Relaxed structures: Hf2Zn3Al3

In Hf2Zn3Al3, one Zn atom in 12 (next to 4 Al, 4 Hf and 4 Zn) was replaced by Ni or Ga. All runs used one cell of 32 atoms, in which the atoms and the lattice relaxed.

Hf2Zn3Al3 (Pmmm), relaxed in HSE06:
{"group": "Pmmm", "cell": {"a": 4.041, "b": 4.072, "c": 8.048}, "sites": [["Al", "1c", 0, 0, 0.5], ["Al", "1f", 0.5, 0.5, 0], ["Al", "1h", 0.5, 0.5, 0.5], ["Hf", "2r", 0, 0.5, 0.2522], ["Zn", "1a", 0, 0, 0], ["Zn", "2s", 0.5, 0, 0.2473]]}

Ni substituting for Zn (next to 4 Al, 4 Hf and 4 Zn) in Hf2Zn3Al3 (Pmmm), 1 in 12, relaxed in r2SCAN:
{"group": "Fmmm", "cell": {"a": 8.045, "b": 15.964, "c": 16.065}, "sites": [["Al", "8c", 0, 0.25, 0.25], ["Al", "8h", 0, 0.2494, 0.5], ["Al", "16j", 0.25, 0.25, 0.125], ["Al", "16n", 0.236, 0, 0.1225], ["Hf", "16k", 0.25, 0.1252, 0.25], ["Hf", "16o", 0.2492, 0.1256, 0], ["Ni", "4a", 0, 0, 0], ["Zn", "4b", 0, 0, 0.5], ["Zn", "8i", 0, 0, 0.2532], ["Zn", "16m", 0, 0.1221, 0.1229], ["Zn", "16m", 0, 0.1225, 0.3753]]}

Ni substituting for Zn (next to 4 Al, 4 Hf and 4 Zn) in Hf2Zn3Al3 (Pmmm), 1 in 12, relaxed in PBEsol:
{"group": "Fmmm", "cell": {"a": 8.005, "b": 15.897, "c": 16.001}, "sites": [["Al", "8c", 0, 0.25, 0.25], ["Al", "8h", 0, 0.2494, 0.5], ["Al", "16j", 0.25, 0.25, 0.125], ["Al", "16n", 0.2359, 0, 0.1225], ["Hf", "16k", 0.25, 0.1251, 0.25], ["Hf", "16o", 0.2492, 0.1255, 0], ["Ni", "4a", 0, 0, 0], ["Zn", "4b", 0, 0, 0.5], ["Zn", "8i", 0, 0, 0.2534], ["Zn", "16m", 0, 0.1221, 0.123], ["Zn", "16m", 0, 0.1221, 0.3753]]}

Ni substituting for Zn (next to 4 Al, 4 Hf and 4 Zn) in Hf2Zn3Al3 (Pmmm), 1 in 12, relaxed in HSE06:
{"group": "Fmmm", "cell": {"a": 8.114, "b": 16.063, "c": 16.135}, "sites": [["Al", "8c", 0, 0.25, 0.25], ["Al", "8h", 0, 0.2498, 0.5], ["Al", "16j", 0.25, 0.25, 0.1251], ["Al", "16n", 0.2352, 0, 0.1219], ["Hf", "16k", 0.25, 0.1256, 0.25], ["Hf", "16o", 0.2498, 0.1264, 0], ["Ni", "4a", 0, 0, 0], ["Zn", "4b", 0, 0, 0.5], ["Zn", "8i", 0, 0, 0.2534], ["Zn", "16m", 0, 0.1217, 0.1226], ["Zn", "16m", 0, 0.1222, 0.3752]]}

Ga substituting for Zn (next to 4 Al, 4 Hf and 4 Zn) in Hf2Zn3Al3 (Pmmm), 1 in 12, relaxed in r2SCAN:
{"group": "Fmmm", "cell": {"a": 8.058, "b": 16.009, "c": 16.116}, "sites": [["Al", "8c", 0, 0.25, 0.25], ["Al", "8h", 0, 0.249, 0.5], ["Al", "16j", 0.25, 0.25, 0.1247], ["Al", "16n", 0.2453, 0, 0.3735], ["Ga", "4a", 0, 0, 0], ["Hf", "16k", 0.25, 0.126, 0.25], ["Hf", "16o", 0.2473, 0.1245, 0], ["Zn", "4b", 0, 0, 0.5], ["Zn", "8i", 0, 0, 0.2487], ["Zn", "16m", 0, 0.1246, 0.3753], ["Zn", "16m", 0, 0.1253, 0.1266]]}

Ga substituting for Zn (next to 4 Al, 4 Hf and 4 Zn) in Hf2Zn3Al3 (Pmmm), 1 in 12, relaxed in PBEsol:
{"group": "Fmmm", "cell": {"a": 8.017, "b": 15.941, "c": 16.055}, "sites": [["Al", "8c", 0, 0.25, 0.25], ["Al", "8h", 0, 0.249, 0.5], ["Al", "16j", 0.25, 0.25, 0.1247], ["Al", "16n", 0.245, 0, 0.3735], ["Ga", "4a", 0, 0, 0], ["Hf", "16k", 0.25, 0.1259, 0.25], ["Hf", "16o", 0.2474, 0.1244, 0], ["Zn", "4b", 0, 0, 0.5], ["Zn", "8i", 0, 0, 0.2485], ["Zn", "16m", 0, 0.1244, 0.3753], ["Zn", "16m", 0, 0.1249, 0.1266]]}

Ga substituting for Zn (next to 4 Al, 4 Hf and 4 Zn) in Hf2Zn3Al3 (Pmmm), 1 in 12, relaxed in HSE06:
{"group": "Fmmm", "cell": {"a": 8.123, "b": 16.097, "c": 16.2}, "sites": [["Al", "8c", 0, 0.25, 0.25], ["Al", "8h", 0, 0.249, 0.5], ["Al", "16j", 0.25, 0.25, 0.1247], ["Al", "16n", 0.246, 0, 0.3735], ["Ga", "4a", 0, 0, 0], ["Hf", "16k", 0.25, 0.1265, 0.25], ["Hf", "16o", 0.2471, 0.1248, 0], ["Zn", "4b", 0, 0, 0.5], ["Zn", "8i", 0, 0, 0.2489], ["Zn", "16m", 0, 0.1242, 0.3753], ["Zn", "16m", 0, 0.1249, 0.1266]]}
